Relaxed structures: Sc3Ga2AlN6

Biaxial strain was applied to Sc3Ga2AlN6 in the (0001) plane. Positive strain is tensile. Indices refer to the conventional cell of the ordered crystal (P3m1). The atoms and the rest of the lattice relaxed, so that the only stress is the imposed one.

Sc3Ga2AlN6 (P3m1), -1.5% biaxial strain in the (0001) plane, relaxed in PBE (VASP):
{"group": "P3m1", "cell": {"a": 3.308, "c": 16.205}, "sites": [["Al", "1a", 0, 0, 0.5074], ["Ga", "1b", "1/3", "2/3", 0.6624], ["Ga", "1b", "1/3", "2/3", 0.9986], ["N", "1a", 0, 0, 0.2951], ["N", "1a", 0, 0, 0.6254], ["N", "1a", 0, 0, 0.9608], ["N", "1b", "1/3", "2/3", 0.12], ["N", "1b", "1/3", "2/3", 0.4738], ["N", "1b", "1/3", "2/3", 0.7838], ["Sc", "1a", 0, 0, 0.1636], ["Sc", "1a", 0, 0, 0.828], ["Sc", "1b", "1/3", "2/3", 0.3411]]}

Sc3Ga2AlN6 (P3m1), +1.5% biaxial strain in the (0001) plane, relaxed in PBE (VASP):
{"group": "P3m1", "cell": {"a": 3.409, "c": 15.72}, "sites": [["Al", "1a", 0, 0, 0.5055], ["Ga", "1b", "1/3", "2/3", 0.6616], ["Ga", "1b", "1/3", "2/3", 0.9982], ["N", "1a", 0, 0, 0.2962], ["N", "1a", 0, 0, 0.6272], ["N", "1a", 0, 0, 0.963], ["N", "1b", "1/3", "2/3", 0.1233], ["N", "1b", "1/3", "2/3", 0.4741], ["N", "1b", "1/3", "2/3", 0.787], ["Sc", "1a", 0, 0, 0.1607], ["Sc", "1a", 0, 0, 0.8259], ["Sc", "1b", "1/3", "2/3", 0.3374]]}

Sc3Ga2AlN6 (P3m1), +3% biaxial strain in the (0001) plane, relaxed in PBE (VASP):
{"group": "P3m1", "cell": {"a": 3.459, "c": 15.4}, "sites": [["Al", "1a", 0, 0, 0.504], ["Ga", "1b", "1/3", "2/3", 0.6606], ["Ga", "1b", "1/3", "2/3", 0.998], ["N", "1a", 0, 0, 0.297], ["N", "1a", 0, 0, 0.6283], ["N", "1a", 0, 0, 0.9647], ["N", "1b", "1/3", "2/3", 0.1258], ["N", "1b", "1/3", "2/3", 0.4743], ["N", "1b", "1/3", "2/3", 0.7888], ["Sc", "1a", 0, 0, 0.1589], ["Sc", "1a", 0, 0, 0.8245], ["Sc", "1b", "1/3", "2/3", 0.335]]}

Sc3Ga2AlN6 (P3m1), +3% biaxial strain in the (0001) plane, other dimensions held, relaxed in PBE (VASP):
{"group": "P3m1", "cell": {"a": 3.459, "c": 15.978}, "sites": [["Al", "1a", 0, 0, 0.5059], ["Ga", "1b", "1/3", "2/3", 0.6621], ["Ga", "1b", "1/3", "2/3", 0.9989], ["N", "1a", 0, 0, 0.2959], ["N", "1a", 0, 0, 0.6268], ["N", "1a", 0, 0, 0.9624], ["N", "1b", "1/3", "2/3", 0.1234], ["N", "1b", "1/3", "2/3", 0.4734], ["N", "1b", "1/3", "2/3", 0.7869], ["Sc", "1a", 0, 0, 0.1609], ["Sc", "1a", 0, 0, 0.8259], ["Sc", "1b", "1/3", "2/3", 0.3373]]}
